Relaxed structures: Ti2PtPdGa2

In Ti2PtPdGa2 at 12 GPa, every Pt atom was replaced by Ni, Ru or Ag. Each began in the structure of Ti2PtPdGa2, and the atoms and the lattice relaxed at 12 GPa within its symmetry.

Ti2PtPdGa2 (P-6m2), at 12 GPa, relaxed in N12 (VASP):
{"group": "P-6m2", "cell": {"a": 4.317, "c": 5.181}, "sites": [["Ga", "1b", 0, 0, 0.5], ["Ga", "1c", "1/3", "2/3", 0], ["Pd", "1a", 0, 0, 0], ["Pt", "1d", "1/3", "2/3", 0.5], ["Ti", "2i", "2/3", "1/3", 0.2507]]}

Ti2PtPdGa2 (P-6m2), at 12 GPa, relaxed in LDA (GPAW):
{"group": "P-6m2", "cell": {"a": 4.285, "c": 5.142}, "sites": [["Ga", "1b", 0, 0, 0.5], ["Ga", "1c", "1/3", "2/3", 0], ["Pd", "1a", 0, 0, 0], ["Pt", "1d", "1/3", "2/3", 0.5], ["Ti", "2i", "2/3", "1/3", 0.2503]]}

Ti2PtPdGa2 (P-6m2), at 12 GPa, relaxed in HSEsol (our DFT code):
{"group": "P-6m2", "cell": {"a": 4.305, "c": 5.174}, "sites": [["Ga", "1b", 0, 0, 0.5], ["Ga", "1c", "1/3", "2/3", 0], ["Pd", "1a", 0, 0, 0], ["Pt", "1d", "1/3", "2/3", 0.5], ["Ti", "2i", "2/3", "1/3", 0.2509]]}

Ti2NiPdGa2 (P-6m2), at 12 GPa, relaxed in PBEsol (our DFT code):
{"group": "P-6m2", "cell": {"a": 4.219, "c": 5.115}, "sites": [["Ga", "1b", 0, 0, 0.5], ["Ga", "1c", "1/3", "2/3", 0], ["Ni", "1d", "1/3", "2/3", 0.5], ["Pd", "1a", 0, 0, 0], ["Ti", "2i", "2/3", "1/3", 0.256]]}

Ti2NiPdGa2 (P-6m2), at 12 GPa, relaxed in LDA (GPAW):
{"group": "P-6m2", "cell": {"a": 4.196, "c": 5.037}, "sites": [["Ga", "1b", 0, 0, 0.5], ["Ga", "1c", "1/3", "2/3", 0], ["Ni", "1d", "1/3", "2/3", 0.5], ["Pd", "1a", 0, 0, 0], ["Ti", "2i", "2/3", "1/3", 0.2565]]}

Ti2NiPdGa2 (P-6m2), at 12 GPa, relaxed in r2SCAN (our DFT code):
{"group": "P-6m2", "cell": {"a": 4.23, "c": 5.185}, "sites": [["Ga", "1b", 0, 0, 0.5], ["Ga", "1c", "1/3", "2/3", 0], ["Ni", "1d", "1/3", "2/3", 0.5], ["Pd", "1a", 0, 0, 0], ["Ti", "2i", "2/3", "1/3", 0.2558]]}

Ti2NiPdGa2 (P-6m2), at 12 GPa, relaxed in HSE06 (our DFT code):
{"group": "P-6m2", "cell": {"a": 4.262, "c": 5.097}, "sites": [["Ga", "1b", 0, 0, 0.5], ["Ga", "1c", "1/3", "2/3", 0], ["Ni", "1d", "1/3", "2/3", 0.5], ["Pd", "1a", 0, 0, 0], ["Ti", "2i", "2/3", "1/3", 0.2552]]}

Ti2NiPdGa2 (P-6m2), at 12 GPa, relaxed in HSEsol (our DFT code):
{"group": "P-6m2", "cell": {"a": 4.231, "c": 5.042}, "sites": [["Ga", "1b", 0, 0, 0.5], ["Ga", "1c", "1/3", "2/3", 0], ["Ni", "1d", "1/3", "2/3", 0.5], ["Pd", "1a", 0, 0, 0], ["Ti", "2i", "2/3", "1/3", 0.2553]]}

Ti2RuPdGa2 (P-6m2), at 12 GPa, relaxed in PBEsol (our DFT code):
{"group": "P-6m2", "cell": {"a": 4.292, "c": 5.135}, "sites": [["Ga", "1b", 0, 0, 0.5], ["Ga", "1c", "1/3", "2/3", 0], ["Pd", "1a", 0, 0, 0], ["Ru", "1d", "1/3", "2/3", 0.5], ["Ti", "2i", "2/3", "1/3", 0.2626]]}

Ti2RuPdGa2 (P-6m2), at 12 GPa, relaxed in LDA (GPAW):
{"group": "P-6m2", "cell": {"a": 4.265, "c": 5.081}, "sites": [["Ga", "1b", 0, 0, 0.5], ["Ga", "1c", "1/3", "2/3", 0], ["Pd", "1a", 0, 0, 0], ["Ru", "1d", "1/3", "2/3", 0.5], ["Ti", "2i", "2/3", "1/3", 0.2627]]}

Ti2RuPdGa2 (P-6m2), at 12 GPa, relaxed in r2SCAN (our DFT code):
{"group": "P-6m2", "cell": {"a": 4.31, "c": 5.182}, "sites": [["Ga", "1b", 0, 0, 0.5], ["Ga", "1c", "1/3", "2/3", 0], ["Pd", "1a", 0, 0, 0], ["Ru", "1d", "1/3", "2/3", 0.5], ["Ti", "2i", "2/3", "1/3", 0.263]]}

Ti2RuPdGa2 (P-6m2), at 12 GPa, relaxed in HSE06 (our DFT code):
{"group": "P-6m2", "cell": {"a": 4.307, "c": 5.181}, "sites": [["Ga", "1b", 0, 0, 0.5], ["Ga", "1c", "1/3", "2/3", 0], ["Pd", "1a", 0, 0, 0], ["Ru", "1d", "1/3", "2/3", 0.5], ["Ti", "2i", "2/3", "1/3", 0.2638]]}

Ti2RuPdGa2 (P-6m2), at 12 GPa, relaxed in HSEsol (our DFT code):
{"group": "P-6m2", "cell": {"a": 4.277, "c": 5.133}, "sites": [["Ga", "1b", 0, 0, 0.5], ["Ga", "1c", "1/3", "2/3", 0], ["Pd", "1a", 0, 0, 0], ["Ru", "1d", "1/3", "2/3", 0.5], ["Ti", "2i", "2/3", "1/3", 0.2638]]}

Ti2AgPdGa2 (P-6m2), at 12 GPa, relaxed in PBEsol (our DFT code):
{"group": "P-6m2", "cell": {"a": 4.307, "c": 5.324}, "sites": [["Ag", "1d", "1/3", "2/3", 0.5], ["Ga", "1b", 0, 0, 0.5], ["Ga", "1c", "1/3", "2/3", 0], ["Pd", "1a", 0, 0, 0], ["Ti", "2i", "2/3", "1/3", 0.2442]]}

Ti2AgPdGa2 (P-6m2), at 12 GPa, relaxed in N12 (VASP):
{"group": "P-6m2", "cell": {"a": 4.32, "c": 5.312}, "sites": [["Ag", "1d", "1/3", "2/3", 0.5], ["Ga", "1b", 0, 0, 0.5], ["Ga", "1c", "1/3", "2/3", 0], ["Pd", "1a", 0, 0, 0], ["Ti", "2i", "2/3", "1/3", 0.2437]]}

Ti2AgPdGa2 (P-6m2), at 12 GPa, relaxed in LDA (GPAW):
{"group": "P-6m2", "cell": {"a": 4.275, "c": 5.268}, "sites": [["Ag", "1d", "1/3", "2/3", 0.5], ["Ga", "1b", 0, 0, 0.5], ["Ga", "1c", "1/3", "2/3", 0], ["Pd", "1a", 0, 0, 0], ["Ti", "2i", "2/3", "1/3", 0.244]]}

Ti2AgPdGa2 (P-6m2), at 12 GPa, relaxed in HSE06 (our DFT code):
{"group": "P-6m2", "cell": {"a": 4.343, "c": 5.347}, "sites": [["Ag", "1d", "1/3", "2/3", 0.5], ["Ga", "1b", 0, 0, 0.5], ["Ga", "1c", "1/3", "2/3", 0], ["Pd", "1a", 0, 0, 0], ["Ti", "2i", "2/3", "1/3", 0.2434]]}

Ti2AgPdGa2 (P-6m2), at 12 GPa, relaxed in HSEsol (our DFT code):
{"group": "P-6m2", "cell": {"a": 4.309, "c": 5.298}, "sites": [["Ag", "1d", "1/3", "2/3", 0.5], ["Ga", "1b", 0, 0, 0.5], ["Ga", "1c", "1/3", "2/3", 0], ["Pd", "1a", 0, 0, 0], ["Ti", "2i", "2/3", "1/3", 0.2434]]}
